Pt2PdAl (P4/mbm)

The starting structure is a calculated one from the Alexandria database (agm003620896).

How was it computed?
We optimised the atoms and lattice with plane-wave r2SCAN in our DFT code, keeping the symmetry. For comparison we relaxed it with the hybrid HSE06 (our DFT code), PBEsol (our DFT code) and the machine-learned potential SevenNet-0.

Computing times, on virtual CPUs of a shared AMD EPYC server
Method | k-points | One run
r2SCAN (our DFT code) | 7×7×9 | 47 s on 1 CPU
PBEsol (our DFT code) | 7×7×9 | 28 s on 1 CPU
mBEEF (VASP) | 7×7×9 | not given
r2SCAN+SOC (our DFT code) | 7×7×9 | 76 s on 1 CPU
HSE06 (our DFT code) | 6×6×7 | 41 s on 4 CPUs
SevenNet-0 | n/a | under 1 s on 1 CPU
One run is the wall time to compute the 8-atom cell from scratch, at fixed geometry with those k-points, plus any analysis of its bands, orbitals and charges, which differs between methods.

HSE06 tends to make a metal's bands too wide and its moments too large, so a GGA is often nearer to measurement. The density of states is a broadened average over interpolated bands, and can be 20% or more from the value at the Fermi level itself.

Where are the atoms?
The crystal is tetragonal, P4/mbm (No. 127), with a = 5.364 Å, c = 4.113 Å. Its sites are Al 2c (0, 1/2, 1/2); Pd 2b (0, 0, 1/2); Pt 4g (0.310, 0.190, 0).

What is known of its stability?
At 0 K, HSE06 finds no imaginary vibration at the zone centre, though SevenNet-0 finds it unstable, with imaginary vibration in a supercell of 64 atoms (down to 38i cm⁻¹).

What does the calculation predict?
Property | Method and value
Formation energy (eV/atom) | r2SCAN gives −0.696, HSE06 gives −0.821, PBEsol gives −0.677, SevenNet-0 gives −0.705
Volume per atom (Å³) | r2SCAN gives 14.79, HSE06 gives 14.72, PBEsol gives 14.57, SevenNet-0 gives 15.08
Bulk modulus (GPa) | PBEsol gives 220, SevenNet-0 gives 185
Density of states within 0.4 eV of E_F (states/eV per atom) | r2SCAN gives 0.57, HSE06 gives 0.45, PBEsol gives 0.62
Shear modulus (GPa) | PBEsol gives 61, SevenNet-0 gives 42
Debye temperature from elasticity (K) | PBEsol gives 279, SevenNet-0 gives 234

It has no band gap in r2SCAN, and the states at the Fermi level are mainly Pt d. It has none in HSE06 either.